Relaxed structures: InSnSb2

In InSnSb2, every Sn atom was replaced by Ge or Pb. Each began in the structure of InSnSb2, and the atoms and the lattice relaxed within its symmetry.

InSnSb2 (R-3m), relaxed in PBEsol (our DFT code):
{"group": "R-3m", "cell": {"a": 4.27, "c": 21.157}, "sites": [["In", "3a", 0, 0, 0], ["Sb", "6c", 0, 0, 0.2504], ["Sn", "3b", 0, 0, 0.5]]}

InSnSb2 (R-3m), relaxed in OFR2 (VASP):
{"group": "R-3m", "cell": {"a": 4.272, "c": 21.09}, "sites": [["In", "3a", 0, 0, 0], ["Sb", "6c", 0, 0, 0.2503], ["Sn", "3b", 0, 0, 0.5]]}

InSnSb2 (R-3m), relaxed in LAK (VASP):
{"group": "R-3m", "cell": {"a": 4.424, "c": 21.806}, "sites": [["In", "3a", 0, 0, 0], ["Sb", "6c", 0, 0, 0.2498], ["Sn", "3b", 0, 0, 0.5]]}

InSnSb2 (R-3m), relaxed in HSE06 (our DFT code):
{"group": "R-3m", "cell": {"a": 4.273, "c": 21.446}, "sites": [["In", "3a", 0, 0, 0], ["Sb", "6c", 0, 0, 0.2497], ["Sn", "3b", 0, 0, 0.5]]}

InSnSb2 (R-3m), relaxed in HISS (our DFT code):
{"group": "R-3m", "cell": {"a": 4.263, "c": 21.296}, "sites": [["In", "3a", 0, 0, 0], ["Sb", "6c", 0, 0, 0.2497], ["Sn", "3b", 0, 0, 0.5]]}

InSnSb2 (R-3m), relaxed in AM05 (SIESTA):
{"group": "R-3m", "cell": {"a": 4.293, "c": 21.186}, "sites": [["In", "3a", 0, 0, 0], ["Sb", "6c", 0, 0, 0.2505], ["Sn", "3b", 0, 0, 0.5]]}

InGeSb2 (R-3m), relaxed in PBEsol (our DFT code):
{"group": "R-3m", "cell": {"a": 4.102, "c": 21.0}, "sites": [["Ge", "3b", 0, 0, 0.5], ["In", "3a", 0, 0, 0], ["Sb", "6c", 0, 0, 0.2437]]}

InGeSb2 (R-3m), relaxed in OFR2 (VASP):
{"group": "R-3m", "cell": {"a": 4.113, "c": 20.919}, "sites": [["Ge", "3b", 0, 0, 0.5], ["In", "3a", 0, 0, 0], ["Sb", "6c", 0, 0, 0.244]]}

InGeSb2 (R-3m), relaxed in LAK (VASP):
{"group": "R-3m", "cell": {"a": 4.246, "c": 21.59}, "sites": [["Ge", "3b", 0, 0, 0.5], ["In", "3a", 0, 0, 0], ["Sb", "6c", 0, 0, 0.2434]]}

InGeSb2 (R-3m), relaxed in HSE06 (our DFT code):
{"group": "R-3m", "cell": {"a": 4.101, "c": 21.33}, "sites": [["Ge", "3b", 0, 0, 0.5], ["In", "3a", 0, 0, 0], ["Sb", "6c", 0, 0, 0.2432]]}

InGeSb2 (R-3m), relaxed in HISS (our DFT code):
{"group": "R-3m", "cell": {"a": 4.09, "c": 21.192}, "sites": [["Ge", "3b", 0, 0, 0.5], ["In", "3a", 0, 0, 0], ["Sb", "6c", 0, 0, 0.2434]]}

InGeSb2 (R-3m), relaxed in AM05 (SIESTA):
{"group": "R-3m", "cell": {"a": 4.127, "c": 21.077}, "sites": [["Ge", "3b", 0, 0, 0.5], ["In", "3a", 0, 0, 0], ["Sb", "6c", 0, 0, 0.2441]]}

InPbSb2 (R-3m), relaxed in PBEsol (our DFT code):
{"group": "R-3m", "cell": {"a": 4.338, "c": 21.341}, "sites": [["In", "3a", 0, 0, 0], ["Pb", "3b", 0, 0, 0.5], ["Sb", "6c", 0, 0, 0.2555]]}

InPbSb2 (R-3m), relaxed in OFR2 (VASP):
{"group": "R-3m", "cell": {"a": 4.338, "c": 21.358}, "sites": [["In", "3a", 0, 0, 0], ["Pb", "3b", 0, 0, 0.5], ["Sb", "6c", 0, 0, 0.2555]]}

InPbSb2 (R-3m), relaxed in LAK (VASP):
{"group": "R-3m", "cell": {"a": 4.499, "c": 22.195}, "sites": [["In", "3a", 0, 0, 0], ["Pb", "3b", 0, 0, 0.5], ["Sb", "6c", 0, 0, 0.2565]]}

InPbSb2 (R-3m), relaxed in HSE06 (our DFT code):
{"group": "R-3m", "cell": {"a": 4.345, "c": 21.663}, "sites": [["In", "3a", 0, 0, 0], ["Pb", "3b", 0, 0, 0.5], ["Sb", "6c", 0, 0, 0.2557]]}

InPbSb2 (R-3m), relaxed in HISS (our DFT code):
{"group": "R-3m", "cell": {"a": 4.332, "c": 21.54}, "sites": [["In", "3a", 0, 0, 0], ["Pb", "3b", 0, 0, 0.5], ["Sb", "6c", 0, 0, 0.2557]]}

InPbSb2 (R-3m), relaxed in AM05 (SIESTA):
{"group": "R-3m", "cell": {"a": 4.357, "c": 21.434}, "sites": [["In", "3a", 0, 0, 0], ["Pb", "3b", 0, 0, 0.5], ["Sb", "6c", 0, 0, 0.2558]]}

InGeSb2 (R-3m), held on the lattice of InSnSb2, relaxed in r2SCAN (our DFT code):
{"group": "R-3m", "cell": {"a": 4.31, "c": 21.3}, "sites": [["Ge", "3b", 0, 0, 0.5], ["In", "3a", 0, 0, 0], ["Sb", "6c", 0, 0, 0.2439]]}

InGeSb2 (R-3m), held on the lattice of InSnSb2, relaxed in PBEsol (our DFT code):
{"group": "R-3m", "cell": {"a": 4.27, "c": 21.157}, "sites": [["Ge", "3b", 0, 0, 0.5], ["In", "3a", 0, 0, 0], ["Sb", "6c", 0, 0, 0.2435]]}

InGeSb2 (R-3m), held on the lattice of InSnSb2, relaxed in OFR2 (VASP):
{"group": "R-3m", "cell": {"a": 4.272, "c": 21.097}, "sites": [["Ge", "3b", 0, 0, 0.5], ["In", "3a", 0, 0, 0], ["Sb", "6c", 0, 0, 0.2439]]}

InGeSb2 (R-3m), held on the lattice of InSnSb2, relaxed in LAK (VASP):
{"group": "R-3m", "cell": {"a": 4.425, "c": 21.795}, "sites": [["Ge", "3b", 0, 0, 0.5], ["In", "3a", 0, 0, 0], ["Sb", "6c", 0, 0, 0.2433]]}

InGeSb2 (R-3m), held on the lattice of InSnSb2, relaxed in HSE06 (our DFT code):
{"group": "R-3m", "cell": {"a": 4.273, "c": 21.437}, "sites": [["Ge", "3b", 0, 0, 0.5], ["In", "3a", 0, 0, 0], ["Sb", "6c", 0, 0, 0.2432]]}

InGeSb2 (R-3m), held on the lattice of InSnSb2, relaxed in HISS (our DFT code):
{"group": "R-3m", "cell": {"a": 4.26, "c": 21.327}, "sites": [["Ge", "3b", 0, 0, 0.5], ["In", "3a", 0, 0, 0], ["Sb", "6c", 0, 0, 0.2434]]}

InGeSb2 (R-3m), held on the lattice of InSnSb2, relaxed in AM05 (SIESTA):
{"group": "R-3m", "cell": {"a": 4.292, "c": 21.187}, "sites": [["Ge", "3b", 0, 0, 0.5], ["In", "3a", 0, 0, 0], ["Sb", "6c", 0, 0, 0.2439]]}
